Relaxed structures: TiSi

One point defect at a time was put into TiSi: Si vacancy; H interstitial. The perfect cell has 32 atoms. Its lattice was held, and the atoms relaxed.

A neutral H interstitial in TiSi (Cmmm), 32-atom cell, relaxed in r2SCAN:
33
Lattice="0 0 8.3295 -7.2743 0 -4.1647 0 -7.5997 -4.1647" pbc="T T T"
Si -7.256 -5.707 -6.025
Ti -3.582 -3.903 -4.166
Ti -7.241 -3.813 -3.988
Si -5.412 -1.942 -4.012
Ti -3.582 -7.485 -3.868
Si -5.45 -5.7 -3.921
Si -1.714 -5.7 -3.921
Ti -7.225 -0.018 -3.918
H -3.582 -3.307 -2.499
Si -7.182 -5.707 -1.86
Ti -5.328 -3.758 -1.922
Ti -1.836 -3.758 -1.922
Si -7.217 -1.919 -1.847
Ti -5.412 -0.051 -1.841
Si -3.582 -5.735 -1.688
Si -3.582 -1.805 -1.483
Si -5.394 -5.738 0.233
Si -1.77 -5.738 0.233
Ti -7.197 -3.813 0.177
Ti -7.213 -0.018 0.247
Ti -3.582 -3.839 0.273
Si -5.375 -1.891 0.289
Si -1.789 -1.891 0.289
Si -3.582 -5.76 2.224
Ti -5.456 -3.834 2.235
Ti -1.708 -3.834 2.235
Si -7.221 -1.919 2.317
Si -3.582 -1.917 2.29
Ti -5.403 -0.01 2.341
Ti -1.761 -0.01 2.341
Si -1.752 -1.942 4.318
Ti -3.582 -0.083 4.419
Ti -1.752 -0.051 6.488
